Relaxed structures: PtCu5

In PtCu5, a fraction x of the Cu atoms was replaced by Ag. Every composition used one cell of 6 atoms with 5 of these sites, and the atoms and the lattice relaxed.

PtCu4Ag (C2/m), relaxed in PBEsol (VASP):
{"group": "C2/m", "cell": {"a": 8.801, "b": 2.73, "c": 7.03, "beta": 113.5}, "sites": [["Ag", "2c", 0, 0, 0.5], ["Cu", "4i", 0.1723, 0.5, 0.8405], ["Cu", "4i", 0.1736, 0.5, 0.3321], ["Pt", "2a", 0, 0, 0]]}

PtCu2Ag3 (Cm), relaxed in PBEsol (VASP):
{"group": "Cm", "cell": {"a": 9.349, "b": 2.812, "c": 7.233, "beta": 113.15}, "sites": [["Ag", "2a", 0.1622, 0.5, 0.361], ["Ag", "2a", 0.1702, 0.5, 0.8039], ["Ag", "2a", 0.3315, 0, 0.17], ["Cu", "2a", 0.3525, 0, 0.6741], ["Cu", "2a", 0.4803, 0.5, 0.4995], ["Pt", "2a", 0.0033, 0, 0.9916]]}

PtCuAg4 (C2/m), relaxed in r2SCAN (VASP):
{"group": "C2/m", "cell": {"a": 9.421, "b": 2.843, "c": 7.863, "beta": 114.4}, "sites": [["Ag", "4i", 0.1612, 0.5, 0.3381], ["Ag", "4i", 0.1643, 0.5, 0.8242], ["Cu", "2c", 0, 0, 0.5], ["Pt", "2a", 0, 0, 0]]}

PtCuAg4 (C2/m), relaxed in PBEsol (VASP):
{"group": "C2/m", "cell": {"a": 9.312, "b": 2.812, "c": 7.786, "beta": 114.47}, "sites": [["Ag", "4i", 0.1617, 0.5, 0.3379], ["Ag", "4i", 0.1646, 0.5, 0.8248], ["Cu", "2c", 0, 0, 0.5], ["Pt", "2a", 0, 0, 0]]}

PtAg5 (C2/m), relaxed in PBEsol (VASP):
{"group": "C2/m", "cell": {"a": 9.438, "b": 2.834, "c": 8.065, "beta": 115.29}, "sites": [["Ag", "2c", 0, 0, 0.5], ["Ag", "4i", 0.1645, 0.5, 0.8356], ["Ag", "4i", 0.1672, 0.5, 0.33], ["Pt", "2a", 0, 0, 0]]}
